Relaxed structures: MgTiO3

In MgTiO3, one Ti atom in 8 was replaced by V or Sb. All runs used one cell of 40 atoms, in which the atoms and the lattice relaxed.

V substituting for Ti in MgTiO3 (R-3), 1 in 8, spin-polarized, relaxed in PBE (Quantum ESPRESSO):
{"group": "R3", "cell": {"a": 10.169, "c": 14.002}, "sites": [["Mg", "3a", 0, 0, 0.3552], ["Mg", "3a", 0, 0, 0.6458], ["Mg", "9b", 0.0005, 0.5003, 0.6451], ["Mg", "9b", 0.1671, 0.8328, 0.6882], ["O", "9b", 0.0084, 0.6861, 0.5804], ["O", "9b", 0.009, 0.1871, 0.5804], ["O", "9b", 0.0106, 0.1583, 0.2464], ["O", "9b", 0.0191, 0.3443, 0.0865], ["O", "9b", 0.0196, 0.8444, 0.0867], ["O", "9b", 0.1559, 0.675, 0.0873], ["O", "9b", 0.1574, 0.1487, 0.7543], ["O", "9b", 0.1722, 0.0192, 0.9119], ["Ti", "3a", 0, 0, 0.1434], ["Ti", "9b", 0.1668, 0.8332, 0.1898], ["Ti", "9b", 0.1673, 0.8326, 0.477], ["V", "3a", 0, 0, 0.8535]]}

Sb substituting for Ti in MgTiO3 (R-3), 1 in 8, spin-polarized, relaxed in PBE (Quantum ESPRESSO):
{"group": "R3", "cell": {"a": 10.28, "c": 14.031}, "sites": [["Mg", "3a", 0, 0, 0.3552], ["Mg", "3a", 0, 0, 0.6416], ["Mg", "9b", 0.1667, 0.3335, 0.689], ["Mg", "9b", 0.1685, 0.338, 0.9792], ["O", "9b", 0.0047, 0.181, 0.5783], ["O", "9b", 0.0082, 0.6853, 0.5801], ["O", "9b", 0.0135, 0.1582, 0.2464], ["O", "9b", 0.0194, 0.8451, 0.0867], ["O", "9b", 0.0206, 0.3445, 0.0861], ["O", "9b", 0.1582, 0.677, 0.0872], ["O", "9b", 0.1614, 0.474, 0.5813], ["O", "9b", 0.1632, 0.149, 0.7526], ["Sb", "3a", 0, 0, 0.856], ["Ti", "3a", 0, 0, 0.144], ["Ti", "9b", 0.0013, 0.5037, 0.8566], ["Ti", "9b", 0.0077, 0.4994, 0.1442]]}
